Relaxed structures: Mg2PN3

A uniaxial stress strained Mg2PN3 along [010]. Positive strain is tensile. The atoms and the rest of the lattice relaxed, so that the only stress is the imposed one.

Mg2PN3 (Cmc21), -2.4% uniaxial strain along [010], relaxed in HSE06 (VASP):
{"group": "Cmc2_1", "cell": {"a": 9.755, "b": 5.506, "c": 4.743}, "sites": [["Mg", "8b", 0.1637, 0.1687, 0.4961], ["N", "4a", 0, 0.3871, 0.6281], ["N", "8b", 0.1402, 0.1984, 0.0532], ["P", "4a", 0, 0.338, 0.9795]]}

Mg2PN3 (Cmc21), -2.4% uniaxial strain along [010], relaxed in PBEsol (VASP):
{"group": "Cmc2_1", "cell": {"a": 9.79, "b": 5.528, "c": 4.756}, "sites": [["Mg", "8b", 0.1637, 0.1689, 0.4964], ["N", "4a", 0, 0.386, 0.6266], ["N", "8b", 0.1409, 0.1977, 0.0537], ["P", "4a", 0, 0.3374, 0.9796]]}

Mg2PN3 (Cmc21), -2.4% uniaxial strain along [010], relaxed in r2SCAN (VASP):
{"group": "Cmc2_1", "cell": {"a": 9.766, "b": 5.51, "c": 4.742}, "sites": [["Mg", "8b", 0.1638, 0.1688, 0.4968], ["N", "4a", 0, 0.3863, 0.6268], ["N", "8b", 0.1404, 0.1981, 0.0534], ["P", "4a", 0, 0.3376, 0.9792]]}

Mg2PN3 (Cmc21), -1.2% uniaxial strain along [010], relaxed in HSE06 (VASP):
{"group": "Cmc2_1", "cell": {"a": 9.727, "b": 5.574, "c": 4.718}, "sites": [["Mg", "8b", 0.1635, 0.1672, 0.4985], ["N", "4a", 0, 0.3892, 0.6267], ["N", "8b", 0.1402, 0.1979, 0.0517], ["P", "4a", 0, 0.3383, 0.9791]]}

Mg2PN3 (Cmc21), -1.2% uniaxial strain along [010], relaxed in PBEsol (VASP):
{"group": "Cmc2_1", "cell": {"a": 9.76, "b": 5.596, "c": 4.731}, "sites": [["Mg", "8b", 0.1635, 0.1674, 0.4987], ["N", "4a", 0, 0.3881, 0.6253], ["N", "8b", 0.1408, 0.197, 0.0522], ["P", "4a", 0, 0.3377, 0.9793]]}

Mg2PN3 (Cmc21), -1.2% uniaxial strain along [010], relaxed in r2SCAN (VASP):
{"group": "Cmc2_1", "cell": {"a": 9.738, "b": 5.578, "c": 4.717}, "sites": [["Mg", "8b", 0.1636, 0.1674, 0.4992], ["N", "4a", 0, 0.3884, 0.6254], ["N", "8b", 0.1404, 0.1975, 0.0518], ["P", "4a", 0, 0.3379, 0.9788]]}

Mg2PN3 (Cmc21), +1.2% uniaxial strain along [010], relaxed in HSE06 (VASP):
{"group": "Cmc2_1", "cell": {"a": 9.678, "b": 5.709, "c": 4.667}, "sites": [["Mg", "8b", 0.1632, 0.1648, 0.4966], ["N", "4a", 0, 0.393, 0.3759], ["N", "8b", 0.1401, 0.197, 0.9515], ["P", "4a", 0, 0.3389, 0.0216]]}

Mg2PN3 (Cmc21), +1.2% uniaxial strain along [010], relaxed in PBEsol (VASP):
{"group": "Cmc2_1", "cell": {"a": 9.709, "b": 5.732, "c": 4.679}, "sites": [["Mg", "8b", 0.1631, 0.1649, 0.4963], ["N", "4a", 0, 0.392, 0.3774], ["N", "8b", 0.1408, 0.196, 0.9512], ["P", "4a", 0, 0.3383, 0.0213]]}

Mg2PN3 (Cmc21), +1.2% uniaxial strain along [010], relaxed in r2SCAN (VASP):
{"group": "Cmc2_1", "cell": {"a": 9.688, "b": 5.713, "c": 4.667}, "sites": [["Mg", "8b", 0.1632, 0.165, 0.4958], ["N", "4a", 0, 0.3923, 0.3772], ["N", "8b", 0.1404, 0.1966, 0.9515], ["P", "4a", 0, 0.3384, 0.0219]]}

Mg2PN3 (Cmc21), +2.4% uniaxial strain along [010], relaxed in HSE06 (VASP):
{"group": "Cmc2_1", "cell": {"a": 9.657, "b": 5.777, "c": 4.642}, "sites": [["Mg", "8b", 0.163, 0.1638, 0.4941], ["N", "4a", 0, 0.3948, 0.3771], ["N", "8b", 0.1401, 0.1967, 0.9532], ["P", "4a", 0, 0.3392, 0.0219]]}

Mg2PN3 (Cmc21), +2.4% uniaxial strain along [010], relaxed in PBEsol (VASP):
{"group": "Cmc2_1", "cell": {"a": 9.686, "b": 5.8, "c": 4.653}, "sites": [["Mg", "8b", 0.163, 0.1639, 0.4939], ["N", "4a", 0, 0.3938, 0.3787], ["N", "8b", 0.1408, 0.1956, 0.9528], ["P", "4a", 0, 0.3385, 0.0216]]}

Mg2PN3 (Cmc21), +2.4% uniaxial strain along [010], relaxed in r2SCAN (VASP):
{"group": "Cmc2_1", "cell": {"a": 9.667, "b": 5.781, "c": 4.642}, "sites": [["Mg", "8b", 0.1631, 0.164, 0.4934], ["N", "4a", 0, 0.3941, 0.3784], ["N", "8b", 0.1403, 0.1962, 0.9532], ["P", "4a", 0, 0.3387, 0.0222]]}

Mg2PN3 (Cmc21), +2.4% uniaxial strain along [010], other dimensions held, relaxed in HSE06 (VASP):
{"group": "Cmc2_1", "cell": {"a": 9.701, "b": 5.777, "c": 4.693}, "sites": [["Mg", "8b", 0.163, 0.1642, 0.4971], ["N", "4a", 0, 0.3946, 0.3745], ["N", "8b", 0.1398, 0.1974, 0.9519], ["P", "4a", 0, 0.3395, 0.0213]]}

Mg2PN3 (Cmc21), +2.4% uniaxial strain along [010], other dimensions held, relaxed in PBEsol (VASP):
{"group": "Cmc2_1", "cell": {"a": 9.733, "b": 5.8, "c": 4.705}, "sites": [["Mg", "8b", 0.1629, 0.1643, 0.4968], ["N", "4a", 0, 0.3936, 0.376], ["N", "8b", 0.1405, 0.1964, 0.9516], ["P", "4a", 0, 0.3389, 0.021]]}

Mg2PN3 (Cmc21), +2.4% uniaxial strain along [010], other dimensions held, relaxed in r2SCAN (VASP):
{"group": "Cmc2_1", "cell": {"a": 9.712, "b": 5.781, "c": 4.692}, "sites": [["Mg", "8b", 0.1631, 0.1644, 0.4962], ["N", "4a", 0, 0.3938, 0.3759], ["N", "8b", 0.14, 0.197, 0.9519], ["P", "4a", 0, 0.339, 0.0216]]}
